Relaxed structures: Ca2Ni4AlSi3

One point defect at a time was put into Ca2Ni4AlSi3: Si-on-Ni antisite (site 1 of 3); H interstitial. The perfect cell has 30 atoms. Its lattice was held, and the atoms relaxed.

Ca2Ni4AlSi3 (P-4m2), relaxed in r2SCAN:
{"group": "P-4m2", "cell": {"a": 3.968, "c": 9.7}, "sites": [["Al", "1c", 0.5, 0.5, 0.5], ["Ca", "2g", 0, 0.5, 0.2459], ["Ni", "1a", 0, 0, 0], ["Ni", "1b", 0.5, 0.5, 0], ["Ni", "2g", 0, 0.5, 0.6369], ["Si", "1d", 0, 0, 0.5], ["Si", "2g", 0, 0.5, 0.8772]]}

Ca2Ni4AlSi3 (P-4m2), relaxed in PBEsol:
{"group": "P-4m2", "cell": {"a": 3.946, "c": 9.662}, "sites": [["Al", "1c", 0.5, 0.5, 0.5], ["Ca", "2g", 0, 0.5, 0.2457], ["Ni", "1a", 0, 0, 0], ["Ni", "1b", 0.5, 0.5, 0], ["Ni", "2g", 0, 0.5, 0.6372], ["Si", "1d", 0, 0, 0.5], ["Si", "2g", 0, 0.5, 0.8763]]}

A neutral Si-on-Ni antisite (site 1 of 3) in Ca2Ni4AlSi3 (P-4m2), 30-atom cell, relaxed in r2SCAN:
{"group": "C222", "cell": {"a": 5.612, "b": 16.836, "c": 9.7}, "sites": [["Al", "2c", 0, 0.5, 0.5], ["Al", "4h", 0, 0.169, 0.5], ["Ca", "4k", 0.25, 0.25, 0.2447], ["Ca", "8l", 0.2467, 0.0831, 0.7512], ["Ni", "2b", 0, 0.5, 0], ["Ni", "4g", 0, 0.1655, 0], ["Ni", "4g", 0, 0.3348, 0], ["Ni", "4k", 0.25, 0.25, 0.6394], ["Ni", "8l", 0.2493, 0.0843, 0.3682], ["Si", "2a", 0, 0, 0], ["Si", "2d", 0, 0, 0.5], ["Si", "4h", 0, 0.3322, 0.5], ["Si", "4k", 0.25, 0.25, 0.8793], ["Si", "8l", 0.2401, 0.4148, 0.1322]]}

A neutral Si-on-Ni antisite (site 1 of 3) in Ca2Ni4AlSi3 (P-4m2), 30-atom cell, relaxed in PBEsol:
{"group": "C222", "cell": {"a": 5.58, "b": 16.742, "c": 9.662}, "sites": [["Al", "2c", 0, 0.5, 0.5], ["Al", "4h", 0, 0.1689, 0.5], ["Ca", "4k", 0.25, 0.25, 0.2447], ["Ca", "8l", 0.246, 0.083, 0.7515], ["Ni", "2b", 0, 0.5, 0], ["Ni", "4g", 0, 0.1652, 0], ["Ni", "4g", 0, 0.3346, 0], ["Ni", "4k", 0.25, 0.25, 0.6397], ["Ni", "8l", 0.2495, 0.0843, 0.3681], ["Si", "2a", 0, 0, 0], ["Si", "2d", 0, 0, 0.5], ["Si", "4h", 0, 0.3322, 0.5], ["Si", "4k", 0.25, 0.25, 0.8785], ["Si", "8l", 0.239, 0.4145, 0.1331]]}

A neutral H interstitial in Ca2Ni4AlSi3 (P-4m2), 30-atom cell, relaxed in r2SCAN:
31
Lattice="3.9682 -3.9682 0 -3.9682 -7.9364 0 0 0 -9.6997" pbc="T T T"
Si -2.003 -7.946 -8.575
Si -1.966 -3.959 -8.575
Si 1.984 -3.968 -8.467
Ca -0.052 -9.901 -7.355
Ca 0.052 -5.972 -7.355
Ca 0 -1.984 -7.31
H -1.984 -5.952 -6.444
Ni -1.982 -7.811 -6.228
Ni -1.986 -4.093 -6.228
Ni 1.984 -3.968 -6.126
Al -1.984 -9.832 -4.895
Si -3.955 -7.919 -4.857
Al 1.984 -6.04 -4.895
Si -0.013 -3.985 -4.857
Si 0 -7.936 -4.842
Al -1.984 -5.952 -4.699
Ni 0 -1.984 -3.57
Ni -0.032 -9.911 -3.522
Ni 0.032 -5.962 -3.522
Ca -1.989 -7.942 -2.367
Ca -1.979 -3.963 -2.367
Ca 1.984 -3.968 -2.449
Si -0.017 -9.933 -1.197
Si 0.017 -5.94 -1.197
Si 0 -1.984 -1.232
Ni 0 -7.936 -0.027
Ni -1.984 -5.952 -0.039
Ni 2.006 -5.919 -0.017
Ni 0.029 -3.955 -0.014
Ni 3.939 -3.982 -0.014
Ni 1.962 -2.018 -0.017

A neutral H interstitial in Ca2Ni4AlSi3 (P-4m2), 30-atom cell, relaxed in PBEsol:
31
Lattice="3.9459 -3.9459 0 -3.9463 -7.8922 0 0 0 -9.6617" pbc="T T T"
Si -1.991 -7.896 -8.525
Si -1.955 -3.942 -8.525
Si 1.973 -3.946 -8.432
Ca -0.057 -9.845 -7.326
Ca 0.057 -5.939 -7.326
Ca 0 -1.973 -7.287
H -1.973 -5.919 -6.446
Ni -1.974 -7.762 -6.202
Ni -1.973 -4.076 -6.202
Ni 1.973 -3.946 -6.115
Al -1.978 -9.783 -4.879
Al 1.978 -6.001 -4.879
Si 0.007 -11.821 -4.838
Si 0 -7.892 -4.827
Si -0.007 -3.963 -4.838
Al -1.973 -5.919 -4.672
Ni -0.039 -9.856 -3.505
Ni 0.039 -5.928 -3.505
Ni 0 -1.973 -3.548
Ca -1.978 -7.898 -2.358
Ca -1.968 -3.94 -2.358
Ca 1.973 -3.946 -2.431
Si -0.015 -9.876 -1.2
Si 0.014 -5.908 -1.2
Si 0 -1.973 -1.233
Ni 0 -7.892 -0.024
Ni -1.973 -5.919 -0.037
Ni 1.993 -5.891 -0.016
Ni 3.919 -3.958 -0.013
Ni 0.027 -3.933 -0.013
Ni 1.953 -2.001 -0.016
